Relaxed structures: Mg2AgO6I

One point defect at a time was put into Mg2AgO6I: I-on-Mg antisite (site 1 of 2); Ag vacancy; Mg interstitial. The perfect cell has 40 atoms. Its lattice was held, and the atoms relaxed.

A neutral I-on-Mg antisite (site 1 of 2) in Mg2AgO6I (R3), 40-atom cell, spin-polarized, relaxed in r2SCAN:
40
Lattice="-5.3035 3.062 -4.8368 0 6.124 4.8368 5.3035 3.062 -4.8368" pbc="T T T"
O 1.632 6.061 -6.933
O -0.906 4.554 -6.765
O -0.793 7.546 -6.738
Mg 0.018 6.021 -5.738
Ag -0.081 3.095 -4.756
Ag -5.187 3.169 -4.776
Ag 2.718 7.41 -4.816
O -2.234 2.86 -4.213
O -1.682 9.635 -4.178
O 1.152 10.405 -4.182
O 3.255 2.994 -4.075
O 0.989 5.029 -4.144
O -4.208 5.128 -4.146
O -1.398 5.916 -4.131
O 0.55 7.529 -4.077
O 4.001 5.795 -4.042
Mg -2.505 4.554 -3.158
Mg 2.67 4.647 -3.105
Mg -0.039 9.168 -3.112
I 0.054 6.145 -2.914
I -5.153 5.871 -2.699
O -3.63 8.606 -2.1
O -0.715 4.696 -2.016
O 1.682 6.175 -1.959
O 1.853 3.108 -1.86
O -0.786 7.478 -1.89
O 4.284 8.051 -1.864
O 1.696 9.423 -1.89
O -1.327 1.822 -1.841
O -3.411 5.659 -1.747
Mg -2.623 7.338 -0.95
Mg 2.546 7.802 -0.99
Mg -0.029 3.149 -0.894
Ag 2.625 4.619 -0.003
O 0.355 4.811 0.534
O 1.271 7.547 0.573
O -1.819 6.467 0.808
I 0.039 6.042 1.862
I -2.811 7.716 1.922
I 2.756 7.762 1.912

A neutral I-on-Mg antisite (site 1 of 2) in Mg2AgO6I (R3), 40-atom cell, spin-polarized, relaxed in PBEsol:
40
Lattice="-5.307 3.064 -4.8301 0 6.128 4.8301 5.307 3.064 -4.8301" pbc="T T T"
Ag 0.011 6.168 -9.592
O 1.713 6.099 -6.891
O -0.818 4.601 -6.767
O -0.83 7.603 -6.744
Mg 0.038 6.082 -5.745
Ag -0.014 3.089 -4.722
O -2.171 2.858 -4.216
O -4.294 5.042 -4.183
O 0.952 5.026 -4.153
O 1.172 10.448 -4.176
O -1.432 6 -4.144
O 0.603 7.548 -4.097
O -1.716 9.599 -4.128
O 3.165 2.941 -4.049
O 3.911 5.879 -4.048
Mg -2.538 4.579 -3.214
Mg 2.637 4.644 -3.093
Mg -0.016 9.195 -3.109
I 0.043 6.178 -2.908
O -3.614 8.506 -2.158
O -0.785 4.728 -2.011
O 1.674 6.188 -1.949
O -0.773 7.54 -1.889
O 1.73 9.426 -1.865
O -1.255 1.783 -1.824
O 4.316 7.904 -1.841
O 1.901 3.26 -1.748
O -3.432 5.654 -1.712
Mg 0.016 3.175 -0.937
Mg -2.608 7.35 -0.942
Mg 2.553 7.779 -0.905
Ag -2.573 4.369 -0.12
Ag 2.634 4.693 -0.064
O 0.378 4.753 0.503
O 1.167 7.437 0.612
O -1.809 6.433 0.792
I 0.079 6.026 1.851
I -2.768 7.717 1.932
I 0.114 2.86 2.086
I 2.752 7.74 2.055

A neutral Ag vacancy in Mg2AgO6I (R3), 40-atom cell, spin-polarized, relaxed in r2SCAN:
{"group": "R3", "cell": {"a": 10.607, "c": 14.51}, "sites": [["Ag", "9b", 0.1666, 0.3345, 0.3295], ["I", "3a", 0, 0, 0.4675], ["I", "9b", 0.165, 0.3342, 0.8008], ["Mg", "3a", 0, 0, 0.2658], ["Mg", "3a", 0, 0, 0.7939], ["Mg", "9b", 0.0029, 0.5029, 0.7811], ["Mg", "9b", 0.1726, 0.8271, 0.6019], ["O", "9b", 0.0038, 0.8485, 0.5339], ["O", "9b", 0.0145, 0.3369, 0.87], ["O", "9b", 0.0193, 0.8359, 0.8688], ["O", "9b", 0.0358, 0.1814, 0.7209], ["O", "9b", 0.0393, 0.6884, 0.717], ["O", "9b", 0.1466, 0.4593, 0.7186], ["O", "9b", 0.1497, 0.0269, 0.3834], ["O", "9b", 0.1625, 0.678, 0.8682]]}

A neutral Ag vacancy in Mg2AgO6I (R3), 40-atom cell, spin-polarized, relaxed in PBEsol:
{"group": "R3", "cell": {"a": 10.614, "c": 14.49}, "sites": [["Ag", "9b", 0.1666, 0.3345, 0.3292], ["I", "3a", 0, 0, 0.468], ["I", "9b", 0.1652, 0.3341, 0.801], ["Mg", "3a", 0, 0, 0.2656], ["Mg", "3a", 0, 0, 0.7928], ["Mg", "9b", 0.0027, 0.5022, 0.7815], ["Mg", "9b", 0.172, 0.8273, 0.6019], ["O", "9b", 0.0003, 0.8455, 0.5348], ["O", "9b", 0.0142, 0.3381, 0.8707], ["O", "9b", 0.0188, 0.8376, 0.869], ["O", "9b", 0.0351, 0.1815, 0.7194], ["O", "9b", 0.0375, 0.6873, 0.7163], ["O", "9b", 0.1484, 0.4609, 0.7183], ["O", "9b", 0.1495, 0.0238, 0.3828], ["O", "9b", 0.1605, 0.6761, 0.8693]]}

A neutral Mg interstitial in Mg2AgO6I (R3), 40-atom cell, relaxed in r2SCAN:
{"group": "R3", "cell": {"a": 10.607, "c": 14.51}, "sites": [["Ag", "3a", 0, 0, 0.5263], ["Ag", "9b", 0.0134, 0.4996, 0.4943], ["I", "3a", 0, 0, 0.9493], ["I", "9b", 0.0056, 0.497, 0.9655], ["Mg", "3a", 0, 0, 0.1349], ["Mg", "3a", 0, 0, 0.3193], ["Mg", "3a", 0, 0, 0.7559], ["Mg", "9b", 0.1604, 0.8252, 0.6198], ["Mg", "9b", 0.1606, 0.8209, 0.0974], ["O", "9b", 0.004, 0.3422, 0.0293], ["O", "9b", 0.0277, 0.1633, 0.2266], ["O", "9b", 0.0278, 0.841, 0.3783], ["O", "9b", 0.039, 0.6944, 0.2195], ["O", "9b", 0.1306, 0.4446, 0.211], ["O", "9b", 0.1605, 0.0479, 0.8687], ["O", "9b", 0.1727, 0.6793, 0.7166], ["O", "9b", 0.1766, 0.6879, 0.3584]]}

A neutral Mg interstitial in Mg2AgO6I (R3), 40-atom cell, relaxed in PBEsol:
{"group": "R3", "cell": {"a": 10.614, "c": 14.49}, "sites": [["Ag", "3a", 0, 0, 0.5276], ["Ag", "9b", 0.0111, 0.4989, 0.4919], ["I", "3a", 0, 0, 0.9505], ["I", "9b", 0.005, 0.4982, 0.9662], ["Mg", "3a", 0, 0, 0.1367], ["Mg", "3a", 0, 0, 0.3211], ["Mg", "3a", 0, 0, 0.7565], ["Mg", "9b", 0.1618, 0.827, 0.6179], ["Mg", "9b", 0.1618, 0.8227, 0.0973], ["O", "9b", 0.0004, 0.3401, 0.0303], ["O", "9b", 0.0256, 0.163, 0.2269], ["O", "9b", 0.0272, 0.8415, 0.3801], ["O", "9b", 0.0352, 0.6931, 0.2188], ["O", "9b", 0.1338, 0.447, 0.2101], ["O", "9b", 0.1604, 0.042, 0.8681], ["O", "9b", 0.1703, 0.1577, 0.0495], ["O", "9b", 0.1723, 0.6831, 0.3596]]}
